Relaxed structures: SrIrCuO5

One point defect at a time was put into SrIrCuO5: O vacancy (site 2 of 3); Ir vacancy. The perfect cell has 32 atoms. Its lattice was held, and the atoms relaxed.

SrIrCuO5 (C2/c), spin-polarized, relaxed in PBEsol (doubtful):
{"group": "C2/c", "cell": {"a": 6.411, "b": 9.353, "c": 7.145, "beta": 110.15}, "sites": [["Cu", "4e", 0, 0.3145, 0.25], ["Ir", "4a", 0, 0, 0], ["O", "4e", 0, 0.0762, 0.75], ["O", "8f", 0.0964, 0.1881, 0.0955], ["O", "8f", 0.1971, 0.4427, 0.4393], ["Sr", "4e", 0, 0.3417, 0.75]]}

A neutral O vacancy (site 2 of 3) in SrIrCuO5 (C2/c), 32-atom cell, spin-polarized, relaxed in r2SCAN:
31
Lattice="-6.3437 0 -0.1687 0.6437 -4.7021 6.8168 0.6437 4.7021 6.8168" pbc="T T T"
O -0.654 -0.693 1.687
O -1.609 1.754 2.675
O -3.088 -0.561 3.026
Ir -1.258 0.019 3.376
O -5.801 0.539 3.665
O -0.891 -1.741 4.062
Sr -1.721 3.252 4.778
Sr -5.009 -1.545 4.93
Cu -1.902 -3.015 5.004
Cu -5.072 1.745 4.981
O -1.88 0.73 5.098
O -2.813 -1.917 6.198
O -1.145 -4.237 6.284
O 0.25 2.867 6.261
O -4.208 0.665 6.367
Ir -2.552 -0.109 6.676
O -3.87 4.171 7.073
O -5.377 -2.888 7.202
O -0.773 -0.356 7.266
Cu 0.014 -1.719 8.444
O -3.223 -0.785 8.371
Sr -3.255 -3.219 8.506
Cu -3.41 3.169 8.532
Sr -0.074 1.541 8.683
O -4.13 1.73 9.365
O 0.73 -0.565 9.859
Ir -3.775 -0.039 10.053
O -1.945 0.563 10.407
O -3.401 -1.777 10.752
O -4.36 0.662 11.756
Ir 1.275 -0.009 13.611

A neutral O vacancy (site 2 of 3) in SrIrCuO5 (C2/c), 32-atom cell, spin-polarized, relaxed in PBEsol (doubtful):
31
Lattice="-6.4095 0 -0.1282 0.6094 -4.6766 6.7213 0.6094 4.6766 6.7213" pbc="T T T"
O -0.745 -0.699 1.636
O -1.7 1.746 2.616
O -3.111 -0.559 3.048
Ir -1.282 0.027 3.339
O -5.874 0.584 3.582
O -0.864 -1.717 4.027
Sr -1.73 3.234 4.674
Sr -5.045 -1.499 4.84
Cu -1.931 -3.004 4.926
Cu -5.17 1.749 4.932
O -1.851 0.718 5.079
O -2.907 -1.924 6.102
O 0.201 2.864 6.132
O -1.159 -4.197 6.178
O -4.259 0.651 6.208
Ir -2.63 -0.131 6.604
O -5.468 -2.867 7.134
O -4.039 4.127 7.067
O -0.899 -0.369 7.28
Cu -0.027 -1.725 8.325
O -3.396 -0.786 8.258
Sr -3.38 -3.212 8.45
Cu -3.467 3.124 8.49
Sr -0.132 1.531 8.609
O -4.261 1.699 9.27
O 0.703 -0.584 9.743
Ir -3.875 -0.054 9.965
O -2.041 0.576 10.242
O -3.458 -1.753 10.69
O -4.424 0.695 11.651
Ir 1.206 -0.004 13.414

A neutral Ir vacancy in SrIrCuO5 (C2/c), 32-atom cell, spin-polarized, relaxed in PBEsol (doubtful: the cell, or its vacuum, may be too small for this result):
{"group": "P-1", "cell": {"a": 6.411, "b": 8.211, "c": 8.211, "alpha": 69.44, "beta": 84.8, "gamma": 84.8}, "sites": [["Cu", "2i", 0.1226, 0.0451, 0.6893], ["Cu", "2i", 0.4187, 0.4466, 0.8163], ["Ir", "1d", 0.5, 0, 0], ["Ir", "2i", 0.2592, 0.2553, 0.255], ["O", "2i", 0.0218, 0.8181, 0.7153], ["O", "2i", 0.0596, 0.7842, 0.3027], ["O", "2i", 0.1939, 0.4465, 0.3099], ["O", "2i", 0.2191, 0.3937, 0.0113], ["O", "2i", 0.2423, 0.9982, 0.9062], ["O", "2i", 0.3044, 0.104, 0.4862], ["O", "2i", 0.3537, 0.0626, 0.1831], ["O", "2i", 0.4182, 0.4676, 0.5616], ["O", "2i", 0.4452, 0.6806, 0.7823], ["O", "2i", 0.4606, 0.7681, 0.1508], ["Sr", "2i", 0.1196, 0.7036, 0.0414], ["Sr", "2i", 0.3446, 0.7914, 0.4657]]}
